Relaxed structures: GaBO3

In GaBO3, one B atom in 8 was replaced by Si, Zn or Ge. All runs used one cell of 40 atoms, in which the atoms and the lattice relaxed.

Si substituting for B in GaBO3 (R-3c), 1 in 8, relaxed in r2SCAN+rVV10:
{"group": "R3", "cell": {"a": 9.201, "c": 14.389}, "sites": [["B", "3a", 0, 0, 0.2551], ["B", "9b", 0.1658, 0.8304, 0.575], ["B", "9b", 0.169, 0.3401, 0.0836], ["Ga", "3a", 0, 0, 0.0187], ["Ga", "3a", 0, 0, 0.5007], ["Ga", "9b", 0.1688, 0.8264, 0.3352], ["Ga", "9b", 0.1735, 0.8248, 0.8327], ["O", "9b", 0.0016, 0.151, 0.2529], ["O", "9b", 0.0034, 0.3527, 0.7419], ["O", "9b", 0.0107, 0.8434, 0.7515], ["O", "9b", 0.0178, 0.1879, 0.58], ["O", "9b", 0.019, 0.682, 0.5868], ["O", "9b", 0.0238, 0.8355, 0.0917], ["O", "9b", 0.1678, 0.6807, 0.0847], ["O", "9b", 0.1759, 0.49, 0.558], ["Si", "3a", 0, 0, 0.8035]]}

Zn substituting for B in GaBO3 (R-3c), 1 in 8, spin-polarized, relaxed in r2SCAN:
{"group": "R32", "cell": {"a": 9.272, "c": 14.206}, "sites": [["B", "3a", 0, 0, 0], ["B", "9d", 0, 0.5017, 0], ["B", "9e", 0, 0.4939, 0.5], ["Ga", "6c", 0, 0, 0.2521], ["Ga", "18f", 0.0081, 0.5075, 0.7496], ["O", "9d", 0, 0.1485, 0], ["O", "9d", 0, 0.6514, 0], ["O", "9e", 0, 0.3452, 0.5], ["O", "9e", 0, 0.8086, 0.5], ["O", "18f", 0.0188, 0.1837, 0.3362], ["O", "18f", 0.0261, 0.8437, 0.8333], ["Zn", "3b", 0, 0, 0.5]]}

Zn substituting for B in GaBO3 (R-3c), 1 in 8, spin-polarized, relaxed in PBEsol:
{"group": "R32", "cell": {"a": 9.293, "c": 14.192}, "sites": [["B", "3a", 0, 0, 0], ["B", "9d", 0, 0.5018, 0], ["B", "9e", 0, 0.4939, 0.5], ["Ga", "6c", 0, 0, 0.2522], ["Ga", "18f", 0.008, 0.5073, 0.7496], ["O", "9d", 0, 0.1486, 0], ["O", "9d", 0, 0.6514, 0], ["O", "9e", 0, 0.345, 0.5], ["O", "9e", 0, 0.8086, 0.5], ["O", "18f", 0.0187, 0.1837, 0.3362], ["O", "18f", 0.026, 0.8437, 0.8333], ["Zn", "3b", 0, 0, 0.5]]}

Zn substituting for B in GaBO3 (R-3c), 1 in 8, spin-polarized, relaxed in r2SCAN+rVV10:
{"group": "R32", "cell": {"a": 9.257, "c": 14.142}, "sites": [["B", "3a", 0, 0, 0], ["B", "9d", 0, 0.5018, 0], ["B", "9e", 0, 0.4939, 0.5], ["Ga", "6c", 0, 0, 0.2522], ["Ga", "18f", 0.0082, 0.5074, 0.7496], ["O", "9d", 0, 0.1487, 0], ["O", "9d", 0, 0.6517, 0], ["O", "9e", 0, 0.3449, 0.5], ["O", "9e", 0, 0.8085, 0.5], ["O", "18f", 0.0187, 0.1835, 0.3363], ["O", "18f", 0.0259, 0.8437, 0.8333], ["Zn", "3b", 0, 0, 0.5]]}

Ge substituting for B in GaBO3 (R-3c), 1 in 8, spin-polarized, relaxed in r2SCAN:
{"group": "R3", "cell": {"a": 9.261, "c": 14.296}, "sites": [["B", "3a", 0, 0, 0.2505], ["B", "9b", 0.0029, 0.502, 0.2493], ["B", "9b", 0.1626, 0.3359, 0.0816], ["Ga", "3a", 0, 0, 0.0002], ["Ga", "3a", 0, 0, 0.4992], ["Ga", "9b", 0.0013, 0.5031, 0.9979], ["Ga", "9b", 0.1693, 0.8207, 0.8307], ["Ge", "3a", 0, 0, 0.7887], ["O", "9b", 0.0002, 0.6505, 0.2473], ["O", "9b", 0.0008, 0.1491, 0.249], ["O", "9b", 0.0089, 0.8262, 0.7441], ["O", "9b", 0.0134, 0.3351, 0.0829], ["O", "9b", 0.0164, 0.1823, 0.5819], ["O", "9b", 0.0265, 0.8432, 0.0824], ["O", "9b", 0.1635, 0.4793, 0.5842], ["O", "9b", 0.1729, 0.6888, 0.0807]]}

Ge substituting for B in GaBO3 (R-3c), 1 in 8, spin-polarized, relaxed in PBEsol:
{"group": "R3", "cell": {"a": 9.289, "c": 14.28}, "sites": [["B", "3a", 0, 0, 0.2508], ["B", "9b", 0.0026, 0.5026, 0.249], ["B", "9b", 0.1628, 0.3362, 0.0815], ["Ga", "3a", 0, 0, 0.0013], ["Ga", "3a", 0, 0, 0.4992], ["Ga", "9b", 0.0006, 0.5025, 0.9982], ["Ga", "9b", 0.1695, 0.8204, 0.8305], ["Ge", "3a", 0, 0, 0.7919], ["O", "9b", 0.0004, 0.651, 0.2476], ["O", "9b", 0.0008, 0.1492, 0.2491], ["O", "9b", 0.0089, 0.8265, 0.7448], ["O", "9b", 0.0134, 0.3347, 0.0824], ["O", "9b", 0.0169, 0.1832, 0.5817], ["O", "9b", 0.0267, 0.8432, 0.0822], ["O", "9b", 0.1657, 0.4808, 0.5829], ["O", "9b", 0.1728, 0.6886, 0.0808]]}

Ge substituting for B in GaBO3 (R-3c), 1 in 8, spin-polarized, relaxed in r2SCAN+rVV10:
{"group": "R3", "cell": {"a": 9.246, "c": 14.231}, "sites": [["B", "3a", 0, 0, 0.2511], ["B", "9b", 0.0029, 0.5019, 0.2499], ["B", "9b", 0.1627, 0.3359, 0.0821], ["Ga", "3a", 0, 0, 0.0008], ["Ga", "3a", 0, 0, 0.4996], ["Ga", "9b", 0.0013, 0.5031, 0.9984], ["Ga", "9b", 0.1694, 0.8211, 0.8313], ["Ge", "3a", 0, 0, 0.7892], ["O", "9b", 0, 0.6505, 0.2478], ["O", "9b", 0.001, 0.1494, 0.2496], ["O", "9b", 0.0092, 0.8263, 0.7443], ["O", "9b", 0.0133, 0.3352, 0.0834], ["O", "9b", 0.016, 0.1821, 0.5823], ["O", "9b", 0.0262, 0.8431, 0.083], ["O", "9b", 0.1631, 0.4793, 0.5848], ["O", "9b", 0.1728, 0.6885, 0.0812]]}
